Relaxed structures: YPtP

In YPtP, one Y atom in 12 was replaced by Sc or Hf. All runs used one cell of 36 atoms, in which the atoms and the lattice relaxed.

YPtP (P-6m2), relaxed in rMS-RPBEl (VASP):
{"group": "P-6m2", "cell": {"a": 4.099, "c": 3.933}, "sites": [["P", "1f", "2/3", "1/3", 0.5], ["Pt", "1d", "1/3", "2/3", 0.5], ["Y", "1a", 0, 0, 0]]}

Sc substituting for Y in YPtP (P-6m2), 1 in 12, relaxed in r2SCAN (VASP):
{"group": "R32", "cell": {"a": 14.178, "c": 11.702}, "sites": [["P", "9e", 0, 0.3338, 0.5], ["P", "9e", 0, 0.8339, 0.5], ["P", "18f", 0.0003, 0.8336, 0.1656], ["Pt", "9e", 0, 0.1666, 0.5], ["Pt", "9e", 0, 0.667, 0.5], ["Pt", "18f", 0, 0.1653, 0.8404], ["Sc", "3a", 0, 0, 0], ["Y", "6c", 0, 0, 0.3305], ["Y", "9d", 0, 0.4987, 0], ["Y", "18f", 0.0028, 0.5017, 0.3341]]}

Sc substituting for Y in YPtP (P-6m2), 1 in 12, relaxed in PBEsol (VASP):
{"group": "R32", "cell": {"a": 14.115, "c": 11.498}, "sites": [["P", "9e", 0, 0.3335, 0.5], ["P", "9e", 0, 0.8343, 0.5], ["P", "18f", 0.0005, 0.8335, 0.1663], ["Pt", "9e", 0, 0.1662, 0.5], ["Pt", "9e", 0, 0.6676, 0.5], ["Pt", "18f", 0, 0.1653, 0.8442], ["Sc", "3a", 0, 0, 0], ["Y", "6c", 0, 0, 0.3288], ["Y", "9d", 0, 0.498, 0], ["Y", "18f", 0.0052, 0.5032, 0.3347]]}

Sc substituting for Y in YPtP (P-6m2), 1 in 12, relaxed in rMS-RPBEl (VASP):
{"group": "R32", "cell": {"a": 14.179, "c": 11.729}, "sites": [["P", "9e", 0, 0.3338, 0.5], ["P", "9e", 0, 0.834, 0.5], ["P", "18f", 0.0003, 0.8335, 0.1659], ["Pt", "9e", 0, 0.1665, 0.5], ["Pt", "9e", 0, 0.6672, 0.5], ["Pt", "18f", 0, 0.1653, 0.8411], ["Sc", "3a", 0, 0, 0], ["Y", "6c", 0, 0, 0.3302], ["Y", "9d", 0, 0.4986, 0], ["Y", "18f", 0.0031, 0.502, 0.3342]]}

Hf substituting for Y in YPtP (P-6m2), 1 in 12, relaxed in r2SCAN (VASP):
{"group": "R32", "cell": {"a": 14.182, "c": 11.638}, "sites": [["Hf", "3a", 0, 0, 0], ["P", "9e", 0, 0.3345, 0.5], ["P", "9e", 0, 0.835, 0.5], ["P", "18f", 0.0013, 0.833, 0.1666], ["Pt", "9e", 0, 0.1665, 0.5], ["Pt", "9e", 0, 0.6685, 0.5], ["Pt", "18f", 0.0004, 0.1635, 0.8509], ["Y", "6c", 0, 0, 0.3277], ["Y", "9d", 0, 0.4966, 0], ["Y", "18f", 0.0078, 0.5047, 0.3353]]}

Hf substituting for Y in YPtP (P-6m2), 1 in 12, relaxed in PBEsol (VASP):
{"group": "R32", "cell": {"a": 14.126, "c": 11.421}, "sites": [["Hf", "3a", 0, 0, 0], ["P", "9e", 0, 0.334, 0.5], ["P", "9e", 0, 0.8355, 0.5], ["P", "18f", 0.0016, 0.8331, 0.1671], ["Pt", "9e", 0, 0.1662, 0.5], ["Pt", "9e", 0, 0.669, 0.5], ["Pt", "18f", 0.0004, 0.164, 0.8555], ["Y", "6c", 0, 0, 0.3255], ["Y", "9d", 0, 0.4961, 0], ["Y", "18f", 0.0107, 0.5064, 0.3361]]}

Hf substituting for Y in YPtP (P-6m2), 1 in 12, relaxed in rMS-RPBEl (VASP):
{"group": "R32", "cell": {"a": 14.183, "c": 11.647}, "sites": [["Hf", "3a", 0, 0, 0], ["P", "9e", 0, 0.3344, 0.5], ["P", "9e", 0, 0.8354, 0.5], ["P", "18f", 0.0015, 0.833, 0.1665], ["Pt", "9e", 0, 0.1663, 0.5], ["Pt", "9e", 0, 0.669, 0.5], ["Pt", "18f", 0.0004, 0.1635, 0.8539], ["Y", "6c", 0, 0, 0.3262], ["Y", "9d", 0, 0.4962, 0], ["Y", "18f", 0.0092, 0.5057, 0.3358]]}
